Relaxed structures: Zr4PtSi

Films of Zr4PtSi with (101) faces were cut to different thicknesses. Each has the bulk's composition, and bare surfaces. Indices refer to the conventional cell of the ordered crystal (P4/mcc). The in-plane lattice was held at the bulk's, and all atoms relaxed.

Zr4PtSi (P4/mcc), relaxed in PBEsol:
{"group": "P4/mcc", "cell": {"a": 6.586, "c": 5.356}, "sites": [["Pt", "2a", 0, 0, 0.25], ["Si", "2c", 0.5, 0.5, 0.25], ["Zr", "8m", 0.1604, 0.3437, 0]]}

Zr4PtSi (P4/mcc), relaxed in r2SCAN+SOC:
{"group": "P4/mcc", "cell": {"a": 6.65, "c": 5.398}, "sites": [["Pt", "2a", 0, 0, 0.25], ["Si", "2c", 0.5, 0.5, 0.25], ["Zr", "8m", 0.1608, 0.343, 0]]}

The (101) surface of Zr4PtSi (P4/mcc), 4.2 Å film, relaxed in r2SCAN:
12
Lattice="6.6459 0 0 0 8.5713 0 0 0 15.8636" pbc="T T F"
Si 3.374 3.572 6.583
Zr 1.366 5.507 6.587
Zr 4.138 0.844 6.762
Pt 6.603 8.055 7.051
Zr 4.432 6.017 7.258
Zr 1.243 1.942 7.353
Zr 5.403 3.194 8.51
Zr 2.214 7.69 8.605
Pt 0.042 5.653 8.813
Zr 2.507 4.292 9.102
Si 3.272 1.564 9.281
Zr 5.28 8.201 9.276

The (101) surface of Zr4PtSi (P4/mcc), 4.2 Å film, relaxed in PBEsol:
12
Lattice="6.586 0 0 0 8.4889 0 0 0 15.8636" pbc="T T F"
Si 3.336 3.515 6.613
Zr 1.326 5.393 6.609
Zr 4.112 0.823 6.757
Pt 6.542 7.937 7.021
Zr 4.378 5.95 7.275
Zr 1.211 1.904 7.375
Zr 5.375 3.183 8.488
Zr 2.208 7.626 8.589
Pt 0.044 5.639 8.843
Zr 2.474 4.264 9.106
Si 3.25 1.572 9.251
Zr 5.26 8.183 9.255

The (101) surface of Zr4PtSi (P4/mcc), 6.2 Å film, relaxed in r2SCAN:
18
Lattice="6.6459 0 0 0 8.5713 0 0 0 17.9439" pbc="T T F"
Zr 4.277 0.861 6.6
Zr 1.251 5.304 6.722
Pt 6.481 7.814 6.817
Si 3.316 3.414 6.884
Zr 4.408 6.003 7.346
Zr 1.08 1.711 7.351
Zr 2.288 7.722 8.577
Zr 5.59 3.314 8.659
Si 3.318 1.71 8.972
Pt 0.009 5.995 8.972
Zr 5.59 0.105 9.285
Zr 2.288 4.268 9.367
Zr 1.08 1.708 10.593
Zr 4.408 5.987 10.597
Si 3.316 0.005 11.06
Pt 6.481 4.176 11.127
Zr 1.251 6.687 11.222
Zr 4.277 2.558 11.344

The (101) surface of Zr4PtSi (P4/mcc), 6.2 Å film, relaxed in PBEsol:
18
Lattice="6.586 0 0 0 8.4889 0 0 0 17.9439" pbc="T T F"
Zr 4.227 0.814 6.627
Zr 1.243 5.233 6.735
Pt 6.436 7.727 6.847
Si 3.291 3.366 6.9
Zr 1.066 1.685 7.36
Zr 4.355 5.93 7.364
Zr 5.545 3.284 8.644
Zr 2.27 7.643 8.588
Si 3.293 1.693 8.972
Pt 0.004 5.938 8.972
Zr 5.545 0.103 9.3
Zr 2.27 4.232 9.356
Zr 1.066 1.701 10.584
Zr 4.355 5.945 10.58
Si 3.291 0.02 11.044
Pt 6.436 4.148 11.097
Zr 1.243 6.642 11.209
Zr 4.227 2.572 11.317

The (101) surface of Zr4PtSi (P4/mcc), 8.3 Å film, relaxed in r2SCAN:
24
Lattice="6.6459 0 0 0 8.5713 0 0 0 20.0241" pbc="T T F"
Zr 4.277 0.859 6.639
Zr 1.294 5.306 6.65
Si 3.373 3.456 6.834
Pt 6.543 7.841 6.838
Zr 1.143 1.727 7.317
Zr 4.448 6.013 7.384
Zr 5.642 3.272 8.593
Zr 2.287 7.719 8.573
Pt 0.046 5.919 8.89
Si 3.339 1.704 9.028
Zr 5.581 0.028 9.328
Zr 2.305 4.298 9.348
Zr 1.065 1.674 10.696
Zr 4.34 5.975 10.676
Si 3.307 8.569 10.996
Pt 6.6 4.354 11.135
Zr 1.004 7 11.431
Zr 4.359 2.554 11.451
Zr 2.198 4.26 12.64
Zr 5.503 8.546 12.707
Pt 0.103 2.432 13.186
Si 3.273 6.817 13.19
Zr 2.369 0.843 13.385
Zr 5.351 4.967 13.374

The (101) surface of Zr4PtSi (P4/mcc), 8.3 Å film, relaxed in PBEsol:
24
Lattice="6.586 0 0 0 8.4889 0 0 0 20.0241" pbc="T T F"
Zr 4.241 0.825 6.669
Zr 1.258 5.209 6.688
Si 3.341 3.404 6.875
Pt 6.483 7.738 6.867
Zr 1.123 1.694 7.332
Zr 4.387 5.94 7.412
Zr 5.597 3.239 8.585
Zr 2.253 7.651 8.586
Pt 0.039 5.874 8.918
Si 3.309 1.697 9.029
Zr 5.529 0.032 9.343
Zr 2.288 4.266 9.357
Zr 1.057 1.654 10.681
Zr 4.298 5.908 10.667
Si 3.277 8.477 10.995
Pt 6.547 4.3 11.106
Zr 4.333 2.523 11.438
Zr 0.989 6.935 11.439
Zr 2.199 4.234 12.612
Zr 5.463 8.481 12.692
Si 3.245 6.77 13.149
Pt 0.103 2.436 13.157
Zr 5.328 4.965 13.337
Zr 2.345 0.86 13.355

The (101) surface of Zr4PtSi (P4/mcc), 8.3 Å film, relaxed in r2SCAN+SOC:
24
Lattice="6.6497 0 0 0 8.5649 0 0 0 20.0241" pbc="T T F"
Zr 4.284 0.845 6.636
Zr 1.276 5.304 6.653
Si 3.366 3.443 6.837
Pt 6.544 7.825 6.847
Zr 1.138 1.715 7.31
Zr 4.447 6.004 7.38
Zr 5.64 3.274 8.591
Zr 2.285 7.708 8.578
Pt 0.039 5.915 8.895
Si 3.338 1.703 9.022
Zr 5.582 0.025 9.329
Zr 2.306 4.298 9.346
Zr 1.068 1.675 10.695
Zr 4.344 5.968 10.678
Si 3.311 8.563 11.002
Pt 6.61 4.35 11.129
Zr 4.365 2.557 11.446
Zr 1.01 6.992 11.433
Zr 2.203 4.262 12.644
Zr 5.512 8.551 12.714
Pt 0.106 2.44 13.177
Si 3.284 6.822 13.187
Zr 2.365 0.856 13.388
Zr 5.374 4.961 13.371
